Relaxed structures: RbCuO

In RbCuO, one Rb atom in 12 was replaced by K or Ba. All runs used one cell of 36 atoms, in which the atoms and the lattice relaxed.

RbCuO (I4/mmm), relaxed in r2SCAN+rVV10:
{"group": "I4/mmm", "cell": {"a": 9.396, "c": 5.773}, "sites": [["Cu", "8h", 0.1364, 0.1364, 0.5], ["O", "8j", 0, 0.2732, 0.5], ["Rb", "8i", 0, 0.3035, 0]]}

K substituting for Rb in RbCuO (I4/mmm), 1 in 12, relaxed in r2SCAN:
{"group": "Imm2", "cell": {"a": 9.435, "b": 17.393, "c": 9.476}, "sites": [["Cu", "4c", 0.1364, 0.5, 0.8675], ["Cu", "4c", 0.1372, 0.5, 0.1378], ["Cu", "8e", 0.1357, 0.1632, 0.8636], ["Cu", "8e", 0.1358, 0.1669, 0.1351], ["K", "2a", 0, 0, 0.6839], ["O", "2b", 0, 0.5, 0.2726], ["O", "2b", 0, 0.5, 0.732], ["O", "4c", 0.226, 0, 0.5024], ["O", "4d", 0, 0.1601, 0.7275], ["O", "4d", 0, 0.1668, 0.2711], ["O", "8e", 0.228, 0.3332, 0.4995], ["Rb", "2a", 0, 0, 0.3033], ["Rb", "4c", 0.1952, 0.5, 0.5014], ["Rb", "4d", 0, 0.3318, 0.6966], ["Rb", "4d", 0, 0.3335, 0.3041], ["Rb", "8e", 0.1957, 0.1664, 0.4997]]}

K substituting for Rb in RbCuO (I4/mmm), 1 in 12, relaxed in PBEsol:
{"group": "Imm2", "cell": {"a": 9.367, "b": 17.294, "c": 9.404}, "sites": [["Cu", "4c", 0.1365, 0.5, 0.1331], ["Cu", "4c", 0.1372, 0.5, 0.8622], ["Cu", "8e", 0.136, 0.1635, 0.1365], ["Cu", "8e", 0.136, 0.1669, 0.8646], ["K", "2a", 0, 0, 0.3151], ["O", "2b", 0, 0.5, 0.2699], ["O", "2b", 0, 0.5, 0.726], ["O", "4c", 0.2248, 0, 0.4978], ["O", "4d", 0, 0.1602, 0.2738], ["O", "4d", 0, 0.1668, 0.7273], ["O", "8e", 0.2265, 0.3331, 0.5004], ["Rb", "2a", 0, 0, 0.6973], ["Rb", "4c", 0.1962, 0.5, 0.4989], ["Rb", "4d", 0, 0.3319, 0.3029], ["Rb", "4d", 0, 0.3335, 0.6965], ["Rb", "8e", 0.1963, 0.1663, 0.5002]]}

K substituting for Rb in RbCuO (I4/mmm), 1 in 12, relaxed in r2SCAN+rVV10:
{"group": "Imm2", "cell": {"a": 9.354, "b": 17.25, "c": 9.395}, "sites": [["Cu", "4c", 0.1372, 0.5, 0.1332], ["Cu", "4c", 0.1381, 0.5, 0.8612], ["Cu", "8e", 0.1366, 0.1632, 0.1372], ["Cu", "8e", 0.1366, 0.1669, 0.8642], ["K", "2a", 0, 0, 0.3154], ["O", "2b", 0, 0.5, 0.2697], ["O", "2b", 0, 0.5, 0.7255], ["O", "4c", 0.2242, 0, 0.4975], ["O", "4d", 0, 0.16, 0.2744], ["O", "4d", 0, 0.1668, 0.7271], ["O", "8e", 0.2261, 0.3332, 0.5005], ["Rb", "2a", 0, 0, 0.6979], ["Rb", "4c", 0.1962, 0.5, 0.4983], ["Rb", "4d", 0, 0.3316, 0.3022], ["Rb", "4d", 0, 0.3335, 0.6972], ["Rb", "8e", 0.1969, 0.1665, 0.5004]]}

Ba substituting for Rb in RbCuO (I4/mmm), 1 in 12, spin-polarized, relaxed in r2SCAN:
{"group": "Imm2", "cell": {"a": 9.41, "b": 17.464, "c": 9.519}, "sites": [["Ba", "2a", 0, 0, 0.3166], ["Cu", "4c", 0.1392, 0.5, 0.1217], ["Cu", "4c", 0.1394, 0.5, 0.8551], ["Cu", "8e", 0.1358, 0.1676, 0.8673], ["Cu", "8e", 0.1363, 0.1597, 0.1383], ["O", "2b", 0, 0.5, 0.2533], ["O", "2b", 0, 0.5, 0.7238], ["O", "4c", 0.2192, 0, 0.4883], ["O", "4d", 0, 0.1528, 0.2755], ["O", "4d", 0, 0.1674, 0.7311], ["O", "8e", 0.2277, 0.3331, 0.5027], ["Rb", "2a", 0, 0, 0.7141], ["Rb", "4c", 0.1907, 0.5, 0.4905], ["Rb", "4d", 0, 0.3304, 0.3047], ["Rb", "4d", 0, 0.3337, 0.6983], ["Rb", "8e", 0.1993, 0.1694, 0.5071]]}

Ba substituting for Rb in RbCuO (I4/mmm), 1 in 12, spin-polarized, relaxed in PBEsol:
{"group": "Imm2", "cell": {"a": 9.332, "b": 17.341, "c": 9.469}, "sites": [["Ba", "2a", 0, 0, 0.3178], ["Cu", "4c", 0.1402, 0.5, 0.1223], ["Cu", "4c", 0.1407, 0.5, 0.8545], ["Cu", "8e", 0.1364, 0.1673, 0.8668], ["Cu", "8e", 0.1371, 0.1589, 0.1386], ["O", "2b", 0, 0.5, 0.2544], ["O", "2b", 0, 0.5, 0.723], ["O", "4c", 0.2172, 0, 0.4887], ["O", "4d", 0, 0.1519, 0.2759], ["O", "4d", 0, 0.1673, 0.7299], ["O", "8e", 0.2263, 0.3334, 0.5026], ["Rb", "2a", 0, 0, 0.7143], ["Rb", "4c", 0.1912, 0.5, 0.4909], ["Rb", "4d", 0, 0.3305, 0.3036], ["Rb", "4d", 0, 0.3339, 0.6994], ["Rb", "8e", 0.2003, 0.1693, 0.5072]]}

Ba substituting for Rb in RbCuO (I4/mmm), 1 in 12, spin-polarized, relaxed in r2SCAN+rVV10:
{"group": "Imm2", "cell": {"a": 9.34, "b": 17.304, "c": 9.439}, "sites": [["Ba", "2a", 0, 0, 0.6851], ["Cu", "4c", 0.1398, 0.5, 0.877], ["Cu", "4c", 0.14, 0.5, 0.1452], ["Cu", "8e", 0.1364, 0.1673, 0.1335], ["Cu", "8e", 0.1371, 0.1601, 0.8609], ["O", "2b", 0, 0.5, 0.2776], ["O", "2b", 0, 0.5, 0.7444], ["O", "4c", 0.2179, 0, 0.5111], ["O", "4d", 0, 0.154, 0.7226], ["O", "4d", 0, 0.1671, 0.2708], ["O", "8e", 0.2261, 0.3333, 0.4973], ["Rb", "2a", 0, 0, 0.2863], ["Rb", "4c", 0.1909, 0.5, 0.5097], ["Rb", "4d", 0, 0.3302, 0.6963], ["Rb", "4d", 0, 0.3335, 0.3006], ["Rb", "8e", 0.2003, 0.1694, 0.4932]]}
